Relaxed structures: ThCu2

Films of ThCu2 were cut with (11-20) or (10-11) faces. Each has the bulk's composition, and bare surfaces. The in-plane lattice was held at the bulk's, and all atoms relaxed.

The (11-20) surface of ThCu2 (P6/mmm), 10.8 Å film, relaxed in r2SCAN:
15
Lattice="7.5583 0 0 0 3.487 0 0 0 21.6786" pbc="T T F"
Cu 1.229 1.743 6.532
Cu 6.329 1.743 6.532
Th 3.779 0 6.631
Th 0 0 8.666
Cu 2.53 1.743 8.66
Cu 5.029 1.743 8.66
Th 3.779 0 10.839
Cu 1.262 1.743 10.839
Cu 6.297 1.743 10.839
Th 0 0 13.012
Cu 2.53 1.743 13.018
Cu 5.029 1.743 13.018
Th 3.779 0 15.047
Cu 1.229 1.743 15.147
Cu 6.329 1.743 15.147

The (11-20) surface of ThCu2 (P6/mmm), 10.8 Å film, relaxed in PBEsol:
15
Lattice="7.5157 0 0 0 3.409 0 0 0 21.6786" pbc="T T F"
Cu 1.227 1.704 6.542
Cu 6.288 1.704 6.542
Th 3.758 0 6.654
Th 0 0 8.674
Cu 2.514 1.704 8.672
Cu 5.002 1.704 8.672
Th 3.758 0 10.839
Cu 1.253 1.704 10.839
Cu 6.263 1.704 10.839
Th 0 0 13.005
Cu 2.514 1.704 13.006
Cu 5.002 1.704 13.006
Th 3.758 0 15.025
Cu 1.227 1.704 15.137
Cu 6.288 1.704 15.137

The (10-11) surface of ThCu2 (P6/mmm), 10.1 Å film, relaxed in r2SCAN:
12
Lattice="5.5856 0.0156 0 -1.7158 4.0123 0 0 0 21.416" pbc="T T F"
Th 1.748 3.12 6.829
Cu 4.45 1.903 6.869
Cu 0.623 0.266 7.431
Cu 2.625 1.122 8.742
Th -0.243 2.269 9.597
Cu 2.562 3.469 9.664
Cu 0.092 0.04 11.752
Th 2.897 1.239 11.819
Cu 0.03 2.386 12.674
Cu 2.032 3.242 13.985
Cu 3.791 1.621 14.547
Th 0.907 0.388 14.587

The (10-11) surface of ThCu2 (P6/mmm), 10.1 Å film, relaxed in PBEsol:
12
Lattice="5.5181 0.0001 0 -1.7061 3.9897 0 0 0 21.416" pbc="T T F"
Cu 4.343 1.857 6.917
Th 1.667 3.072 6.871
Cu 0.572 0.244 7.49
Cu 2.574 1.101 8.764
Th -0.237 2.258 9.627
Cu 2.533 3.443 9.66
Cu 0.08 0.034 11.756
Th 2.85 1.219 11.789
Cu 0.039 2.376 12.652
Cu 2.042 3.233 13.926
Th 0.946 0.405 14.545
Cu 3.788 1.62 14.499
